K9Fe2Sn2 (Cmcm)

The starting structure is that of Na9Sn4 (Cmcm), with the Sn on one of its sites replaced by Fe, and Na replaced by K.

Method
VASP relaxed the atoms and the lattice in PBE, with PBE PAW potentials (K_sv, Fe_pv, Sn_d), a 520 eV cutoff, Gaussian smearing of 0.1 eV and 5×5×1 k-points along the computed cell's own vectors. The spins are collinear and spin–orbit coupling is left out, so no moment has an orbital part. An atom's moment is the part within a sphere round it, so the atoms' moments needn't add up to the cell's. In a test, such moments on V to Ni lay typically 0.2 to 0.4 μB from measured ordered moments. In a test, a search of spin orders like the one below ended with antiparallel spins for three in four known antiferromagnets, and with parallel ones for seven in eight ferromagnets.

Computing times, on virtual CPUs of a shared server
Method | k-points | Work | Runs | Total CPU time
PBE (VASP) | 5×5×1 | 1 cell of 26 atoms, relaxed | 5 | 13 h
A total includes any relaxation, mostly from another method's geometry, and further runs for band edges, spin states, other properties or references, whose cells and meshes can differ.

The relaxed crystal lies within 0.1 Å of the higher symmetry P63/mmc. In a test of crystals so near a higher symmetry, about one in twenty had stopped over 1 meV per atom short of its minimum. The PBE formation energy is against the pure elements, each relaxed by the same method, and has no fitted corrections. In a test on known compounds, such values lay typically 0.05 eV per atom from measured enthalpies, and over 0.18 in one case of ten.

Structure
The crystal is orthorhombic, Cmcm (No. 63), with a = 6.226 Å, b = 10.783 Å, c = 34.405 Å. These and the sites are of the conventional cell, and the computed one has 26 atoms.

Element | Site | Position | Spin moment in PBE (μB)
K | 4c | 0, 0.1649, 1/4 | 0.00
K | 8f | 0, 0.1683, 0.5941 | 0.00
K | 8f | 0, 0.4982, 0.1909 | 0.00
K | 8f | 0, 0.1648, 0.1425 | 0.00
K | 8f | 0, 0.1664, 0.0197 | −0.01
Fe | 8f | 0, 0.4998, 0.0304 | 2.85
Sn | 8f | 0, 0.1684, 0.7070 | 0.00

Results
Net spin moment of the 26-atom cell: PBE gives 11.45 μB
Formation energy: PBE gives 0.306 eV/atom
Volume: PBE gives 44.42 Å³ per atom

In PBE the state given has parallel spins, and no gap or one of under 0.1 eV. Its spins started with sizes of 3 μB on Fe. The crystal was first relaxed from a start with parallel spins, and two other patterns of signs were then tried at that geometry. The first state is the one given. The nearest other had antiparallel spins that cancel, and lay within 1 meV per atom of Fe of it, above or below. So small a difference leaves the true order open. The relaxation kept the symmetry of the atoms and their starting spins. Any distortions of under 0.02 Å were then averaged out.

As the formation energy is positive, the crystal is unstable against its elements in this method.